Relaxed structures: Mo4S4SeTe3

The amount of V in Mo4S4SeTe3 was varied, by putting it in place of one Mo atom (next to 6 S) in cells of 36 and 12 atoms. In each cell the atoms and the lattice relaxed.

Mo4S4SeTe3 (P3m1), relaxed in PBE+D3(BJ) (VASP):
{"group": "P3m1", "cell": {"a": 3.289, "c": 25.574}, "sites": [["Mo", "1a", 0, 0, 0.3808], ["Mo", "1a", 0, 0, 0.8737], ["Mo", "1b", "1/3", "2/3", 0.1043], ["Mo", "1b", "1/3", "2/3", 0.6329], ["S", "1a", 0, 0, 0.0462], ["S", "1a", 0, 0, 0.574], ["S", "1b", "1/3", "2/3", 0.8143], ["S", "1b", "1/3", "2/3", 0.9333], ["Se", "1a", 0, 0, 0.6988], ["Te", "1a", 0, 0, 0.1797], ["Te", "1b", "1/3", "2/3", 0.3065], ["Te", "1b", "1/3", "2/3", 0.4553]]}

V substituting for Mo (next to 6 S) in Mo4S4SeTe3 (P3m1), 8.33% V, spin-polarized, relaxed in PBE+D3(BJ) (VASP):
{"group": "P31m", "cell": {"a": 5.701, "c": 25.376}, "sites": [["Mo", "1a", 0, 0, 0.3814], ["Mo", "2b", "1/3", "2/3", 0.3814], ["Mo", "2b", "1/3", "2/3", 0.8732], ["Mo", "3c", 0, 0.3334, 0.6347], ["Mo", "3c", 0, 0.3335, 0.1023], ["S", "1a", 0, 0, 0.0442], ["S", "1a", 0, 0, 0.5755], ["S", "2b", "1/3", "2/3", 0.044], ["S", "2b", "1/3", "2/3", 0.5755], ["S", "3c", 0, 0.3268, 0.9313], ["S", "3c", 0, 0.327, 0.8148], ["Se", "1a", 0, 0, 0.7011], ["Se", "2b", "1/3", "2/3", 0.7012], ["Te", "1a", 0, 0, 0.1784], ["Te", "2b", "1/3", "2/3", 0.1784], ["Te", "3c", 0, "1/3", 0.3065], ["Te", "3c", 0, 0.3333, 0.4567], ["V", "1a", 0, 0, 0.8732]]}

V substituting for Mo (next to 6 S) in Mo4S4SeTe3 (P3m1), 25% V, spin-polarized, relaxed in PBE+D3(BJ) (VASP):
12
Lattice="3.2896 0 0 -1.6448 -2.8489 0 0 0 -25.2985" pbc="T T T"
S 0 -1.899 -23.532
V 0 0 -22.097
S 0 -1.899 -20.648
Se 0 0 -17.764
Mo 0 -1.899 -16.075
S 0 0 -14.573
Te 0 -1.899 -11.563
Mo 0 0 -9.651
Te 0 -1.899 -7.747
Te 0 0 -4.494
Mo 0 -1.899 -2.564
S 0 0 -1.084
